Orthorhombic Pt2IrGe from first principles

Pt2IrGe was derived from Pt2NiGe (Fmmm) by replacing Ni by Ir.

Structure relaxed by PBEsol in a DFT program. Relaxed separately: the hybrid HSE06 and the machine-learned potential PET-OMat-S.

Computing times, on virtual CPUs of a shared AMD EPYC server
Method | k-points | One run
PBEsol | 9×9×9 | 70 s on 1 CPU
r2SCAN | 9×9×9 | 2.2 min on 1 CPU
HSE06 | 7×7×7 | 50 s on 8 CPUs
PET-OMat-S | n/a | under 1 s on 1 CPU
One run is the wall time to compute the 8-atom cell from scratch, at fixed geometry with those k-points, plus any analysis of its bands, orbitals and charges, which differs between methods.

The resistivity is only the part that phonons cause in a perfect, ordered crystal, by the Boltzmann equation with harmonic phonons and no thermal expansion. In tests, half of 74 compounds measured 1.1 to 2 times r2SCAN's value, or 1.2 to 2.1 times PBEsol's, in part from their defects. A quarter measured more, carbides often several times as much, and a few about a third less than was computed. Spin-orbit coupling is left out, and can matter with Ir or Pt: in tests with Ta, W, Re, Ir and Pt, leaving it out put the resistivity 4 to 36% low. The mean over directions is the inverse of the mean conductivity, and is near a polycrystal's value. HSE06 tends to make a metal's bands too wide and its moments too large, so a GGA is often nearer to measurement. The density of states is a broadened average over interpolated bands, and can be 20% or more from the value at the Fermi level itself.

Property | PBEsol | HSE06 | PET-OMat-S
Formation energy (eV/atom) | −0.227 | −0.319 | −0.194
Volume per atom (Å³) | 14.71 | 14.75 | 15.28
Resistivity from phonons at 300 K (mean over directions), in μΩ cm | 52.2 | n/a | n/a
Bulk modulus (GPa) | 259 | n/a | 219
Density of states at E_F (states/eV per atom) | 0.67 | 0.45 | n/a
Shear modulus (GPa) | 58 | n/a | 22

It has no band gap in PBEsol, and the states at the Fermi level are mainly Pt d and Ir d. It has none in HSE06 either.

At 0 K, PBEsol finds no imaginary vibration in a supercell of 64 atoms.

The crystal is orthorhombic, Fmmm (No. 69), with a = 7.538 Å, b = 7.799 Å, c = 8.008 Å. Its sites are Ir 8g (0.312, 0, 0); Ge 8i (0, 0, 0.249); Pt 8f (1/4, 1/4, 1/4), 8h (0, 0.192, 0).